Relaxed structures: MnCo2Si

In MnCo2Si, one Si atom in 8 was replaced by Mg or Pd. All runs used one cell of 32 atoms, in which the atoms and the lattice relaxed.

Mg substituting for Si in MnCo2Si (Fm-3m), 1 in 8, spin-polarized, relaxed in r2SCAN (VASP):
{"group": "Fm-3m", "cell": {"a": 11.206}, "sites": [["Co", "32f", 0.1247, 0.1247, 0.1247], ["Co", "32f", 0.1289, 0.1289, 0.3711], ["Mg", "4b", 0, 0, 0.5], ["Mn", "8c", 0.25, 0.25, 0.25], ["Mn", "24e", 0, 0, 0.2508], ["Si", "4a", 0, 0, 0], ["Si", "24d", 0, 0.25, 0.25]]}

Mg substituting for Si in MnCo2Si (Fm-3m), 1 in 8, spin-polarized, relaxed in PBEsol (VASP):
{"group": "Fm-3m", "cell": {"a": 11.152}, "sites": [["Co", "32f", 0.1246, 0.1246, 0.1246], ["Co", "32f", 0.129, 0.129, 0.371], ["Mg", "4b", 0, 0, 0.5], ["Mn", "8c", 0.25, 0.25, 0.25], ["Mn", "24e", 0, 0, 0.2509], ["Si", "4a", 0, 0, 0], ["Si", "24d", 0, 0.25, 0.25]]}

Pd substituting for Si in MnCo2Si (Fm-3m), 1 in 8, spin-polarized, relaxed in r2SCAN (VASP):
{"group": "Fm-3m", "cell": {"a": 11.242}, "sites": [["Co", "32f", 0.1251, 0.1251, 0.1251], ["Co", "32f", 0.128, 0.128, 0.372], ["Mn", "8c", 0.25, 0.25, 0.25], ["Mn", "24e", 0, 0, 0.25], ["Pd", "4b", 0, 0, 0.5], ["Si", "4a", 0, 0, 0], ["Si", "24d", 0, 0.25, 0.25]]}

Pd substituting for Si in MnCo2Si (Fm-3m), 1 in 8, spin-polarized, relaxed in PBEsol (VASP):
{"group": "Fm-3m", "cell": {"a": 11.14}, "sites": [["Co", "32f", 0.1241, 0.1241, 0.1241], ["Co", "32f", 0.1312, 0.1312, 0.3688], ["Mn", "8c", 0.25, 0.25, 0.25], ["Mn", "24e", 0, 0, 0.2547], ["Pd", "4b", 0, 0, 0.5], ["Si", "4a", 0, 0, 0], ["Si", "24d", 0, 0.25, 0.25]]}
